Relaxed structures: Li6PO5Br

Biaxial strain was applied to Li6PO5Br in the (001) plane. Positive strain is tensile. The atoms and the rest of the lattice relaxed, so that the only stress is the imposed one.

Li6PO5Br (F-43m), relaxed in HSE06 (VASP):
{"group": "F-43m", "cell": {"a": 8.275}, "sites": [["Br", "4c", 0.25, 0.25, 0.25], ["Li", "24f", 0, 0, 0.2328], ["O", "4a", 0, 0, 0], ["O", "16e", 0.1426, 0.1426, 0.6426], ["P", "4d", 0.25, 0.25, 0.75]]}

Li6PO5Br (F-43m), +0.5% biaxial strain in the (001) plane, relaxed in HSE06 (VASP):
{"group": "I-4m2", "cell": {"a": 5.88, "c": 8.244}, "sites": [["Br", "2c", 0, 0.5, 0.25], ["Li", "4e", 0, 0, 0.2336], ["Li", "8g", 0.2323, 0.2323, 0], ["O", "2a", 0, 0, 0], ["O", "8i", 0, 0.286, 0.6424], ["P", "2d", 0, 0.5, 0.75]]}

Li6PO5Br (F-43m), +0.5% biaxial strain in the (001) plane, relaxed in PBEsol (VASP):
{"group": "I-4m2", "cell": {"a": 5.879, "c": 8.239}, "sites": [["Br", "2d", 0, 0.5, 0.75], ["Li", "4e", 0, 0, 0.2339], ["Li", "8g", 0.2324, 0.2324, 0], ["O", "2a", 0, 0, 0], ["O", "8i", 0, 0.2839, 0.3587], ["P", "2c", 0, 0.5, 0.25]]}

Li6PO5Br (F-43m), +0.5% biaxial strain in the (001) plane, relaxed in r2SCAN (VASP):
{"group": "I-4m2", "cell": {"a": 5.868, "c": 8.225}, "sites": [["Br", "2d", 0, 0.5, 0.75], ["Li", "4e", 0, 0, 0.2338], ["Li", "8g", 0.2323, 0.2323, 0], ["O", "2a", 0, 0, 0], ["O", "8i", 0, 0.2851, 0.3581], ["P", "2c", 0, 0.5, 0.25]]}

Li6PO5Br (F-43m), +1% biaxial strain in the (001) plane, relaxed in HSE06 (VASP):
{"group": "I-4m2", "cell": {"a": 5.91, "c": 8.213}, "sites": [["Br", "2c", 0, 0.5, 0.25], ["Li", "4e", 0, 0, 0.2345], ["Li", "8g", 0.2318, 0.2318, 0], ["O", "2a", 0, 0, 0], ["O", "8i", 0, 0.2868, 0.6422], ["P", "2d", 0, 0.5, 0.75]]}

Li6PO5Br (F-43m), +1% biaxial strain in the (001) plane, relaxed in PBEsol (VASP):
{"group": "I-4m2", "cell": {"a": 5.908, "c": 8.206}, "sites": [["Br", "2c", 0, 0.5, 0.25], ["Li", "4e", 0, 0, 0.2348], ["Li", "8g", 0.2319, 0.2319, 0], ["O", "2a", 0, 0, 0], ["O", "8i", 0, 0.2847, 0.6411], ["P", "2d", 0, 0.5, 0.75]]}

Li6PO5Br (F-43m), +1% biaxial strain in the (001) plane, relaxed in r2SCAN (VASP):
{"group": "I-4m2", "cell": {"a": 5.898, "c": 8.195}, "sites": [["Br", "2d", 0, 0.5, 0.75], ["Li", "4e", 0, 0, 0.2345], ["Li", "8g", 0.2318, 0.2318, 0], ["O", "2a", 0, 0, 0], ["O", "8i", 0, 0.2859, 0.3582], ["P", "2c", 0, 0.5, 0.25]]}

Li6PO5Br (F-43m), +1.5% biaxial strain in the (001) plane, relaxed in HSE06 (VASP):
{"group": "I-4m2", "cell": {"a": 5.939, "c": 8.182}, "sites": [["Br", "2c", 0, 0.5, 0.25], ["Li", "4e", 0, 0, 0.2352], ["Li", "8g", 0.2312, 0.2312, 0], ["O", "2a", 0, 0, 0], ["O", "8i", 0, 0.2875, 0.642], ["P", "2d", 0, 0.5, 0.75]]}

Li6PO5Br (F-43m), +1.5% biaxial strain in the (001) plane, relaxed in PBEsol (VASP):
{"group": "I-4m2", "cell": {"a": 5.937, "c": 8.173}, "sites": [["Br", "2d", 0, 0.5, 0.75], ["Li", "4e", 0, 0, 0.2357], ["Li", "8g", 0.2313, 0.2313, 0], ["O", "2a", 0, 0, 0], ["O", "8i", 0, 0.2854, 0.3591], ["P", "2c", 0, 0.5, 0.25]]}

Li6PO5Br (F-43m), +1.5% biaxial strain in the (001) plane, relaxed in r2SCAN (VASP):
{"group": "I-4m2", "cell": {"a": 5.927, "c": 8.173}, "sites": [["Br", "2d", 0, 0.5, 0.75], ["Li", "4e", 0, 0, 0.2352], ["Li", "8g", 0.2316, 0.2316, 0], ["O", "2a", 0, 0, 0], ["O", "8i", 0, 0.2866, 0.3584], ["P", "2c", 0, 0.5, 0.25]]}

Li6PO5Br (F-43m), +1.5% biaxial strain in the (001) plane, other dimensions held, relaxed in HSE06 (VASP):
{"group": "I-4m2", "cell": {"a": 5.939, "c": 8.275}, "sites": [["Br", "2c", 0, 0.5, 0.25], ["Li", "4e", 0, 0, 0.2339], ["Li", "8g", 0.2317, 0.2317, 0], ["O", "2a", 0, 0, 0], ["O", "8i", 0, 0.2876, 0.6428], ["P", "2d", 0, 0.5, 0.75]]}

Li6PO5Br (F-43m), +1.5% biaxial strain in the (001) plane, other dimensions held, relaxed in PBEsol (VASP):
{"group": "I-4m2", "cell": {"a": 5.937, "c": 8.272}, "sites": [["Br", "2d", 0, 0.5, 0.75], ["Li", "4e", 0, 0, 0.2342], ["Li", "8g", 0.2318, 0.2318, 0], ["O", "2a", 0, 0, 0], ["O", "8i", 0, 0.2856, 0.3582], ["P", "2c", 0, 0.5, 0.25]]}

Li6PO5Br (F-43m), +1.5% biaxial strain in the (001) plane, other dimensions held, relaxed in r2SCAN (VASP):
{"group": "I-4m2", "cell": {"a": 5.927, "c": 8.258}, "sites": [["Br", "2d", 0, 0.5, 0.75], ["Li", "4e", 0, 0, 0.2341], ["Li", "8g", 0.2318, 0.2318, 0], ["O", "2a", 0, 0, 0], ["O", "8i", 0, 0.2867, 0.3577], ["P", "2c", 0, 0.5, 0.25]]}
